Relaxed structures: InGaAl2Sb2As2

A uniaxial stress strained InGaAl2Sb2As2 along [010]. Positive strain is tensile. Indices refer to the conventional cell of the ordered crystal (Cm). The atoms and the rest of the lattice relaxed, so that the only stress is the imposed one.

InGaAl2Sb2As2 (Cm), relaxed in HSE06:
{"group": "Cm", "cell": {"a": 14.054, "b": 4.247, "c": 7.407, "beta": 100.05}, "sites": [["Al", "2a", 0.009, 0, 0.0209], ["Al", "2a", 0.4894, 0, 0.4774], ["As", "2a", 0.1885, 0, 0.0831], ["As", "2a", 0.4342, 0.5, 0.305], ["Ga", "2a", 0.2546, 0.5, 0.239], ["In", "2a", 0.246, 0, 0.7656], ["Sb", "2a", 0.18, 0.5, 0.5408], ["Sb", "2a", 0.4483, 0, 0.8183]]}

InGaAl2Sb2As2 (Cm), relaxed in PBEsol:
{"group": "Cm", "cell": {"a": 14.001, "b": 4.241, "c": 7.377, "beta": 100.1}, "sites": [["Al", "2a", 0.0091, 0, 0.0212], ["Al", "2a", 0.4889, 0, 0.4765], ["As", "2a", 0.1888, 0, 0.0845], ["As", "2a", 0.434, 0.5, 0.3048], ["Ga", "2a", 0.2548, 0.5, 0.2387], ["In", "2a", 0.2458, 0, 0.7661], ["Sb", "2a", 0.1801, 0.5, 0.5401], ["Sb", "2a", 0.4485, 0, 0.8182]]}

InGaAl2Sb2As2 (Cm), relaxed in r2SCAN:
{"group": "Cm", "cell": {"a": 14.047, "b": 4.25, "c": 7.404, "beta": 100.07}, "sites": [["Al", "2a", 0.0092, 0, 0.0213], ["Al", "2a", 0.489, 0, 0.4766], ["As", "2a", 0.1886, 0, 0.0839], ["As", "2a", 0.4339, 0.5, 0.3046], ["Ga", "2a", 0.2547, 0.5, 0.2391], ["In", "2a", 0.246, 0, 0.766], ["Sb", "2a", 0.1799, 0.5, 0.5402], ["Sb", "2a", 0.4486, 0, 0.8183]]}

InGaAl2Sb2As2 (Cm), +1.2% uniaxial strain along [010], relaxed in HSE06:
{"group": "Cm", "cell": {"a": 14.038, "b": 4.298, "c": 7.378, "beta": 100.3}, "sites": [["Al", "2a", 0.0089, 0, 0.0203], ["Al", "2a", 0.4892, 0, 0.4769], ["As", "2a", 0.1888, 0, 0.0837], ["As", "2a", 0.4344, 0.5, 0.3056], ["Ga", "2a", 0.2545, 0.5, 0.2385], ["In", "2a", 0.2456, 0, 0.7646], ["Sb", "2a", 0.1802, 0.5, 0.5413], ["Sb", "2a", 0.4484, 0, 0.8191]]}

InGaAl2Sb2As2 (Cm), +1.2% uniaxial strain along [010], relaxed in PBEsol:
{"group": "Cm", "cell": {"a": 13.984, "b": 4.291, "c": 7.345, "beta": 100.36}, "sites": [["Al", "2a", 0.0091, 0, 0.0207], ["Al", "2a", 0.4886, 0, 0.476], ["As", "2a", 0.1892, 0, 0.0853], ["As", "2a", 0.4343, 0.5, 0.3054], ["Ga", "2a", 0.2548, 0.5, 0.2379], ["In", "2a", 0.2453, 0, 0.765], ["Sb", "2a", 0.1802, 0.5, 0.5405], ["Sb", "2a", 0.4486, 0, 0.8191]]}

InGaAl2Sb2As2 (Cm), +1.2% uniaxial strain along [010], relaxed in r2SCAN:
{"group": "Cm", "cell": {"a": 14.032, "b": 4.301, "c": 7.374, "beta": 100.32}, "sites": [["Al", "2a", 0.0091, 0, 0.0207], ["Al", "2a", 0.4888, 0, 0.4761], ["As", "2a", 0.1889, 0, 0.0846], ["As", "2a", 0.4342, 0.5, 0.3052], ["Ga", "2a", 0.2546, 0.5, 0.2385], ["In", "2a", 0.2456, 0, 0.765], ["Sb", "2a", 0.18, 0.5, 0.5407], ["Sb", "2a", 0.4488, 0, 0.8192]]}

InGaAl2Sb2As2 (Cm), +2.4% uniaxial strain along [010], relaxed in HSE06:
{"group": "Cm", "cell": {"a": 14.022, "b": 4.349, "c": 7.349, "beta": 100.55}, "sites": [["Al", "2a", 0.0089, 0, 0.0198], ["Al", "2a", 0.4889, 0, 0.4764], ["As", "2a", 0.189, 0, 0.0844], ["As", "2a", 0.4347, 0.5, 0.3061], ["Ga", "2a", 0.2545, 0.5, 0.2379], ["In", "2a", 0.2452, 0, 0.7636], ["Sb", "2a", 0.1803, 0.5, 0.5418], ["Sb", "2a", 0.4486, 0, 0.82]]}

InGaAl2Sb2As2 (Cm), +2.4% uniaxial strain along [010], relaxed in PBEsol:
{"group": "Cm", "cell": {"a": 13.968, "b": 4.342, "c": 7.312, "beta": 100.64}, "sites": [["Al", "2a", 0.0118, 0.5, 0.5246], ["Al", "2a", 0.491, 0.5, 0.9799], ["As", "2a", 0.0654, 0, 0.6939], ["As", "2a", 0.3105, 0.5, 0.9138], ["Ga", "2a", 0.2452, 0, 0.7628], ["In", "2a", 0.2551, 0.5, 0.2361], ["Sb", "2a", 0.0512, 0.5, 0.1799], ["Sb", "2a", 0.3197, 0, 0.4591]]}

InGaAl2Sb2As2 (Cm), +2.4% uniaxial strain along [010], relaxed in r2SCAN:
{"group": "Cm", "cell": {"a": 14.017, "b": 4.352, "c": 7.344, "beta": 100.58}, "sites": [["Al", "2a", 0.0091, 0, 0.0202], ["Al", "2a", 0.4885, 0, 0.4757], ["As", "2a", 0.1892, 0, 0.0853], ["As", "2a", 0.4345, 0.5, 0.3057], ["Ga", "2a", 0.2546, 0.5, 0.2379], ["In", "2a", 0.2452, 0, 0.764], ["Sb", "2a", 0.1802, 0.5, 0.5411], ["Sb", "2a", 0.4489, 0, 0.8201]]}

InGaAl2Sb2As2 (Cm), +3.6% uniaxial strain along [010], relaxed in HSE06:
{"group": "Cm", "cell": {"a": 14.007, "b": 4.4, "c": 7.319, "beta": 100.82}, "sites": [["Al", "2a", 0.0114, 0.5, 0.524], ["Al", "2a", 0.4912, 0.5, 0.9808], ["As", "2a", 0.065, 0, 0.6934], ["As", "2a", 0.3107, 0.5, 0.915], ["Ga", "2a", 0.2456, 0, 0.7626], ["In", "2a", 0.2553, 0.5, 0.2374], ["Sb", "2a", 0.0513, 0.5, 0.1792], ["Sb", "2a", 0.3195, 0, 0.4577]]}

InGaAl2Sb2As2 (Cm), +3.6% uniaxial strain along [010], relaxed in PBEsol:
{"group": "Cm", "cell": {"a": 13.953, "b": 4.393, "c": 7.278, "beta": 100.93}, "sites": [["Al", "2a", 0.0122, 0.5, 0.5252], ["Al", "2a", 0.491, 0.5, 0.9804], ["As", "2a", 0.0651, 0, 0.6933], ["As", "2a", 0.3102, 0.5, 0.9129], ["Ga", "2a", 0.2453, 0, 0.7635], ["In", "2a", 0.2556, 0.5, 0.2371], ["Sb", "2a", 0.0511, 0.5, 0.1788], ["Sb", "2a", 0.3196, 0, 0.4587]]}

InGaAl2Sb2As2 (Cm), +3.6% uniaxial strain along [010], relaxed in r2SCAN:
{"group": "Cm", "cell": {"a": 14.002, "b": 4.403, "c": 7.313, "beta": 100.86}, "sites": [["Al", "2a", 0.0118, 0.5, 0.5248], ["Al", "2a", 0.491, 0.5, 0.9803], ["As", "2a", 0.0653, 0, 0.6937], ["As", "2a", 0.3106, 0.5, 0.914], ["Ga", "2a", 0.2454, 0, 0.7627], ["In", "2a", 0.2553, 0.5, 0.2371], ["Sb", "2a", 0.051, 0.5, 0.1789], ["Sb", "2a", 0.3197, 0, 0.4584]]}

InGaAl2Sb2As2 (Cm), +3.6% uniaxial strain along [010], other dimensions held, relaxed in HSE06:
{"group": "Cm", "cell": {"a": 14.054, "b": 4.4, "c": 7.407, "beta": 100.05}, "sites": [["Al", "2a", 0.0087, 0, 0.0191], ["Al", "2a", 0.4889, 0, 0.4767], ["As", "2a", 0.1891, 0, 0.084], ["As", "2a", 0.4349, 0.5, 0.3065], ["Ga", "2a", 0.2543, 0.5, 0.2378], ["In", "2a", 0.2448, 0, 0.7625], ["Sb", "2a", 0.1806, 0.5, 0.5427], ["Sb", "2a", 0.4486, 0, 0.8207]]}

InGaAl2Sb2As2 (Cm), +3.6% uniaxial strain along [010], other dimensions held, relaxed in PBEsol:
{"group": "Cm", "cell": {"a": 14.001, "b": 4.393, "c": 7.377, "beta": 100.1}, "sites": [["Al", "2a", 0.0089, 0, 0.0194], ["Al", "2a", 0.4882, 0, 0.4756], ["As", "2a", 0.1896, 0, 0.0859], ["As", "2a", 0.4348, 0.5, 0.3065], ["Ga", "2a", 0.2545, 0.5, 0.2371], ["In", "2a", 0.2445, 0, 0.7629], ["Sb", "2a", 0.1806, 0.5, 0.542], ["Sb", "2a", 0.4489, 0, 0.8208]]}

InGaAl2Sb2As2 (Cm), +3.6% uniaxial strain along [010], other dimensions held, relaxed in r2SCAN:
{"group": "Cm", "cell": {"a": 14.047, "b": 4.403, "c": 7.404, "beta": 100.07}, "sites": [["Al", "2a", 0.009, 0, 0.0196], ["Al", "2a", 0.4885, 0, 0.476], ["As", "2a", 0.1892, 0, 0.085], ["As", "2a", 0.4347, 0.5, 0.3061], ["Ga", "2a", 0.2544, 0.5, 0.2377], ["In", "2a", 0.2448, 0, 0.7629], ["Sb", "2a", 0.1805, 0.5, 0.542], ["Sb", "2a", 0.449, 0, 0.8208]]}
